Relaxed structures: Sr2ZrO4

Films of Sr2ZrO4 with (010) faces were cut to different thicknesses. Each has the bulk's composition, and bare surfaces. Indices refer to the conventional cell of the ordered crystal (Pbam). The in-plane lattice was held at the bulk's, and all atoms relaxed.

The (010) surface of Sr2ZrO4 (Pbam), 5.1 Å film, relaxed in HSE06:
7
Lattice="3.3708 0 0 0 6.0372 0 0 0 16.8066" pbc="T T F"
O 1.685 5.024 6.615
Sr 0 3.538 6.709
O 0 1.33 7.928
Zr 1.685 0 8.403
O 0 4.707 8.879
Sr 0 2.499 10.097
O 1.685 1.013 10.192

The (010) surface of Sr2ZrO4 (Pbam), 5.1 Å film, relaxed in PBEsol:
7
Lattice="3.3608 0 0 0 6.0099 0 0 0 16.8066" pbc="T T F"
O 1.68 5.009 6.606
Sr 0 3.524 6.718
O 0 1.333 7.938
Zr 1.68 0 8.403
O 0 4.677 8.869
Sr 0 2.486 10.089
O 1.68 1.001 10.2

The (010) surface of Sr2ZrO4 (Pbam), 5.1 Å film, relaxed in r2SCAN:
7
Lattice="3.3822 0 0 0 6.0505 0 0 0 16.8066" pbc="T T F"
O 1.691 5.04 6.605
Sr 0 3.541 6.703
O 0 1.337 7.929
Zr 1.691 0 8.403
O 0 4.713 8.878
Sr 0 2.51 10.104
O 1.691 1.011 10.201

The (010) surface of Sr2ZrO4 (Pbam), 5.1 Å film, relaxed in r2SCAN+rVV10:
7
Lattice="3.3723 0 0 0 6.0355 0 0 0 16.8066" pbc="T T F"
O 1.686 5.031 6.604
Sr 0 3.528 6.702
O 0 1.337 7.931
Zr 1.686 0 8.403
O 0 4.698 8.876
Sr 0 2.508 10.104
O 1.686 1.005 10.203

The (010) surface of Sr2ZrO4 (Pbam), 10.2 Å film, relaxed in HSE06:
14
Lattice="3.3708 0 0 0 6.0372 0 0 0 21.8916" pbc="T T F"
O 1.685 5.017 6.592
Sr 0 3.531 6.762
O 0 1.356 7.92
Zr 1.685 0.045 8.322
O 0 4.778 8.878
O 1.685 0.787 10.257
Sr 0 2.597 10.298
O 1.685 3.805 11.634
Sr 0 5.616 11.593
O 0 1.76 13.013
Zr 1.685 3.063 13.57
O 0 4.375 13.971
Sr 0 0.512 15.13
O 1.685 1.999 15.3

The (010) surface of Sr2ZrO4 (Pbam), 10.2 Å film, relaxed in PBEsol:
14
Lattice="3.3608 0 0 0 6.0099 0 0 0 21.8916" pbc="T T F"
O 1.68 4.999 6.605
Sr 0 3.517 6.791
O 0 1.358 7.951
Zr 1.68 0.047 8.342
O 0 4.747 8.895
O 1.68 0.781 10.281
Sr 0 2.581 10.297
O 1.68 3.786 11.611
Sr 0 5.586 11.594
O 0 1.742 12.997
Zr 1.68 3.051 13.549
O 0 4.363 13.941
Sr 0 0.512 15.101
O 1.68 1.994 15.287

The (010) surface of Sr2ZrO4 (Pbam), 10.2 Å film, relaxed in r2SCAN:
14
Lattice="3.3822 0 0 0 6.0505 0 0 0 21.8916" pbc="T T F"
O 1.691 5.032 6.582
Sr 0 3.535 6.755
O 0 1.363 7.924
Zr 1.691 0.045 8.323
O 0 4.784 8.883
O 1.691 0.789 10.264
Sr 0 2.604 10.295
O 1.691 3.814 11.628
Sr 0 5.63 11.597
O 0 1.759 13.009
Zr 1.691 3.07 13.568
O 0 4.388 13.968
Sr 0 0.51 15.136
O 1.691 2.007 15.309

The (010) surface of Sr2ZrO4 (Pbam), 10.2 Å film, relaxed in r2SCAN+rVV10:
14
Lattice="3.3723 0 0 0 6.0355 0 0 0 21.8916" pbc="T T F"
O 1.686 5.023 6.59
Sr 0 3.522 6.763
O 0 1.362 7.936
Zr 1.686 0.044 8.333
O 0 4.768 8.891
O 1.686 0.788 10.27
Sr 0 2.6 10.293
O 1.686 3.806 11.621
Sr 0 5.618 11.599
O 0 1.751 13.001
Zr 1.686 3.061 13.558
O 0 4.38 13.956
Sr 0 0.504 15.128
O 1.686 2.005 15.302

The (010) surface of Sr2ZrO4 (Pbam), 15.3 Å film, relaxed in HSE06:
21
Lattice="3.3708 0 0 0 6.0372 0 0 0 26.9766" pbc="T T F"
O 1.685 5.037 6.567
Sr 0 3.55 6.727
O 0 1.375 7.903
Zr 1.685 0.055 8.306
O 0 4.791 8.845
O 1.685 0.801 10.243
Sr 0 2.615 10.243
O 1.685 3.824 11.594
Sr 0 5.64 11.62
O 0 1.733 13.005
Zr 1.685 3.019 13.488
O 0 4.304 13.972
Sr 0 0.397 15.357
O 1.685 2.213 15.383
Sr 0 3.422 16.734
O 1.685 5.237 16.733
O 0 1.247 18.132
Zr 1.685 5.983 18.67
O 0 4.662 19.074
Sr 0 2.488 20.25
O 1.685 1 20.41

The (010) surface of Sr2ZrO4 (Pbam), 15.3 Å film, relaxed in PBEsol:
21
Lattice="3.3608 0 0 0 6.0099 0 0 0 26.9766" pbc="T T F"
O 1.68 5.018 6.603
Sr 0 3.536 6.78
O 0 1.376 7.955
Zr 1.68 0.057 8.349
O 0 4.76 8.884
O 1.68 0.796 10.289
Sr 0 2.6 10.267
O 1.68 3.81 11.592
Sr 0 5.61 11.64
O 0 1.717 13.008
Zr 1.68 3.005 13.488
O 0 4.292 13.969
Sr 0 0.4 15.336
O 1.68 2.2 15.384
Sr 0 3.41 16.71
O 1.68 5.213 16.688
O 0 1.25 18.092
Zr 1.68 5.953 18.628
O 0 4.634 19.022
Sr 0 2.474 20.197
O 1.68 0.992 20.374

The (010) surface of Sr2ZrO4 (Pbam), 15.3 Å film, relaxed in r2SCAN:
21
Lattice="3.3822 0 0 0 6.0505 0 0 0 26.9766" pbc="T T F"
O 1.691 5.049 6.56
Sr 0 3.551 6.723
O 0 1.378 7.907
Zr 1.691 0.053 8.31
O 0 4.795 8.852
Sr 0 2.62 10.243
O 1.691 0.801 10.251
O 1.691 3.833 11.588
Sr 0 5.651 11.624
O 0 1.734 13.001
Zr 1.691 3.025 13.488
O 0 4.317 13.975
Sr 0 0.399 15.353
O 1.691 2.217 15.388
Sr 0 3.43 16.734
O 1.691 5.249 16.725
O 0 1.256 18.125
Zr 1.691 5.998 18.667
O 0 4.672 19.07
Sr 0 2.5 20.253
O 1.691 1.001 20.417

The (010) surface of Sr2ZrO4 (Pbam), 15.3 Å film, relaxed in r2SCAN+rVV10:
21
Lattice="3.3723 0 0 0 6.0355 0 0 0 26.9766" pbc="T T F"
O 1.686 5.039 6.58
Sr 0 3.537 6.744
O 0 1.377 7.931
Zr 1.686 0.051 8.332
O 0 4.779 8.873
O 1.686 0.8 10.27
Sr 0 2.615 10.254
O 1.686 3.826 11.592
Sr 0 5.638 11.635
O 0 1.727 13.002
Zr 1.686 3.018 13.488
O 0 4.309 13.975
Sr 0 0.397 15.342
O 1.686 2.21 15.385
Sr 0 3.42 16.722
O 1.686 5.235 16.706
O 0 1.256 18.103
Zr 1.686 5.984 18.645
O 0 4.658 19.046
Sr 0 2.498 20.232
O 1.686 0.997 20.396
